Relaxed structures: YF3

Films of YF3 with (10-10) faces were cut to different thicknesses. Each has the bulk's composition, and bare surfaces. The in-plane lattice was held at the bulk's, and all atoms relaxed.

YF3 (P-3m1), relaxed in PBEsol (VASP):
{"group": "P-3m1", "cell": {"a": 3.917, "c": 4.327}, "sites": [["F", "1a", 0, 0, 0], ["F", "2d", "1/3", "2/3", 0.6073], ["Y", "1b", 0, 0, 0.5]]}

The (10-10) surface of YF3 (P-3m1), 6.8 Å film, relaxed in PBEsol (VASP):
8
Lattice="3.9176 0 0 0 4.3263 0 0 0 18.6562" pbc="T T F"
F 0 2.244 6.59
F 1.959 4.274 7.288
Y 1.959 2.096 7.631
F 0 1.484 8.948
F 1.959 2.843 9.709
Y 0 2.23 11.025
F 0 0.052 11.369
F 1.959 2.082 12.066

The (10-10) surface of YF3 (P-3m1), 10.2 Å film, relaxed in PBEsol (VASP):
12
Lattice="3.9176 0 0 0 4.3263 0 0 0 22.0498" pbc="T T F"
F 0 2.231 6.51
F 1.959 4.253 7.397
Y 1.959 2.087 7.624
F 0 1.59 8.836
F 1.959 2.643 9.859
F 0 0 11.025
Y 0 2.163 11.025
F 1.959 1.684 12.19
F 0 2.736 13.214
Y 1.959 2.239 14.426
F 1.959 0.073 14.653
F 0 2.095 15.54

The (10-10) surface of YF3 (P-3m1), 13.6 Å film, relaxed in PBEsol (VASP):
16
Lattice="3.9176 0 0 0 4.3263 0 0 0 25.4435" pbc="T T F"
F 0 2.256 6.557
F 1.959 4.281 7.315
Y 1.959 2.107 7.623
F 0 1.529 8.9
F 1.959 2.813 9.751
Y 0 2.252 11.013
F 0 0.069 11.246
F 1.959 1.924 12.056
F 0 2.402 13.388
F 1.959 4.258 14.197
Y 1.959 2.075 14.43
F 0 1.513 15.693
F 1.959 2.798 16.544
Y 0 2.219 17.82
F 0 0.045 18.129
F 1.959 2.07 18.887

The (10-10) surface of YF3 (P-3m1), 17.0 Å film, relaxed in PBEsol (VASP):
20
Lattice="3.9176 0 0 0 4.3263 0 0 0 28.8372" pbc="T T F"
F 0 2.208 6.531
F 1.959 4.227 7.335
Y 1.959 2.057 7.615
F 0 1.507 8.864
F 1.959 2.715 9.782
Y 0 2.187 11.006
F 0 0.013 11.153
F 1.959 1.783 12.094
F 0 2.578 13.291
F 1.959 0 14.419
Y 1.959 2.163 14.419
F 0 1.748 15.546
F 1.959 2.543 16.743
F 0 4.314 17.684
Y 0 2.139 17.831
F 1.959 1.612 19.056
F 0 2.82 19.973
Y 1.959 2.27 21.222
F 1.959 0.099 21.502
F 0 2.118 22.306
